Computed properties of Nb2VW (P4/mmm)

Nb2VW was modelled from Nb2VMo (P4/mmm) by replacing Mo by W.

Structure relaxed by PBEsol in our DFT code. Relaxed separately: the hybrid HSE06 (our DFT code), the machine-learned potential MACE-MPA-0 and r2SCAN (our DFT code).

Computing times, on virtual CPUs of a shared Intel Xeon server
Method | k-points | One run
PBEsol (our DFT code) | 12×12×6 | 32 s on 1 CPU
r2SCAN (our DFT code) | 12×12×6 | 31 s on 1 CPU
HSE12s (our DFT code) | 10×10×5 | 46 s on 4 CPUs
HSE06 (our DFT code) | 10×10×5 | 38 s on 4 CPUs
RPA@r2SCAN (VASP) | n/a | not given
MACE-MPA-0 | n/a | under 1 s on 1 CPU
One run is the wall time to compute the 4-atom cell from scratch, at fixed geometry with those k-points, plus any analysis of its bands, orbitals and charges, which differs between methods. The RPA's time for a cell covers about twenty starts of its program, on the primitive cell and several k-meshes, which count as one run.

HSE06 tends to make a metal's bands too wide and its moments too large, so a GGA is often nearer to measurement. The density of states is a broadened average over interpolated bands, and can be 20% or more from the value at the Fermi level itself.

data_Nb2VW
_symmetry_space_group_name_H-M 'P4/mmm'
_symmetry_Int_Tables_number 123
_cell_length_a 3.175
_cell_length_b 3.175
_cell_length_c 6.322
_cell_angle_alpha 90
_cell_angle_beta 90
_cell_angle_gamma 90
loop_
_atom_site_label
_atom_site_fract_x
_atom_site_fract_y
_atom_site_fract_z
V1 0.5 0.5 0
Nb1 0 0 0.2465
W1 0.5 0.5 0.5

At 0 K, PBEsol finds no imaginary vibration at the zone centre, though the hybrid HSE12s in our DFT code finds it unstable against strain. The RPA's numerical error is about 5 meV per atom in a crystal with a clear gap and 15 in one without, or at times three times that, so it doesn't resolve smaller differences. In RPA@r2SCAN (VASP), at the PBEsol geometry and so with some strain energy, this crystal's formation energy from the elements is 0.023 eV/atom.

Formation energy (eV/atom): PBEsol gives 0.012, HSE06 gives 0.031, MACE-MPA-0 gives 0.008, r2SCAN gives 0.019
Volume per atom (Å³): PBEsol gives 15.93, HSE06 gives 16.15, MACE-MPA-0 gives 16.52, r2SCAN gives 16.31
Bulk modulus (GPa): PBEsol gives 213, MACE-MPA-0 gives 195, r2SCAN gives 206
Density of states at E_F (states/eV per atom): PBEsol gives 1.20, HSE06 gives 1.04, r2SCAN gives 1.22
Shear modulus (GPa): PBEsol gives 39, MACE-MPA-0 gives 40, r2SCAN gives 26
Debye temperature from elasticity (K): PBEsol gives 252, MACE-MPA-0 gives 256, r2SCAN gives 208

It has no band gap in PBEsol, and the states at the Fermi level are mainly V d and Nb d. It has none in HSE12s or HSE06 either.